Crystal record: MnIr2Co (I-4m2)

The starting structure is a calculated one from the Alexandria database (agm004093208).

How was it computed?
The geometry is from PBEsol (GPAW, 650 eV cutoff) under symmetry constraints. Single-point runs followed with r2SCAN (VASP) and TM (VASP). Values from the machine-learned potential MACE-MPA-0 follow a separate relaxation.

Computing times, on virtual CPUs of a shared Intel Xeon server
Method | k-points | One run
PBEsol (GPAW) | 13×13×13 | 3.5 min on 8 CPUs
r2SCAN (VASP) | 13×13×13 | not given
TM (VASP) | 13×13×13 | not given
mBEEF (VASP) | 13×13×13 | not given
MACE-MPA-0 | n/a | under 1 s on 1 CPU
PBEsol+DMFT (w2dynamics) | 10×10×10 | not given
One run is the wall time to compute the 4-atom cell from scratch, at fixed geometry with those k-points, plus any analysis of its bands, orbitals and charges, which differs between methods. DMFT's k-points and times are for primitive cells, which can have fewer atoms, and one run covers its bands and all the iterations of its loop.

The formation energy's elemental references include antiferromagnetic fcc Mn. The Fermi velocity is from interpolated bands, which at times puts it 10 to 20% too low. TM is Tao and Mo's meta-GGA, which comes from an expansion of the density matrix. The density of states is a broadened average over interpolated bands, and can be 20% or more from the value at the Fermi level itself. Bulk MnIr2Co was computed with parallel spins. At its relaxed geometry under PBEsol, the lower of two antiparallel starts ends within 15 meV per magnetic atom, so the true order is left open.

Where are the atoms?
The crystal is tetragonal (I-4m2). Its primitive cell in POSCAR format:
MnIr2Co
1.0
-1.8254 1.8254 3.7325
1.8254 -1.8254 3.7325
1.8254 1.8254 -3.7325
Mn Co Ir
1 1 2
Direct
0 0 0
0.25 0.75 0.5
0.5 0.5 0
0.75 0.25 0.5

What is known of its stability?
At 0 K, MACE-MPA-0 finds no imaginary vibration in a supercell of 32 atoms.

What does the calculation predict?
Property | PBEsol | MACE-MPA-0 | r2SCAN | TM
Formation energy (eV/atom) | −0.092 | −0.108 | n/a | n/a
Spin moment per atom (μB) | 0.58 | n/a | 0.97 | 0.65
Volume per atom (Å³) | 12.44 | 13.11 | n/a | n/a
Bulk modulus (GPa) | n/a | 253 | n/a | n/a
Density of states at E_F (states/eV per atom) | 1.02 | n/a | 0.98 | 0.89
Mean Fermi velocity (10⁵ m/s) | 3.3 | n/a | 3.4 | 3.5

It has no band gap in PBEsol, and the states at the Fermi level are mainly Co d, Ir d and Mn d. Dynamical mean-field theory (PBEsol+DMFT in w2dynamics; U = 7.3 eV and J = 0.88 eV on Co d; U = 6 eV and J = 0.76 eV on Mn d) describes the paramagnet at 600 K. Such results depend on U and J. The paramagnet is a bad metal, in which d electrons of Mn scatter too strongly to form quasiparticles, so it has no mass enhancement. It has unscreened d moments of up to 2.2 μB.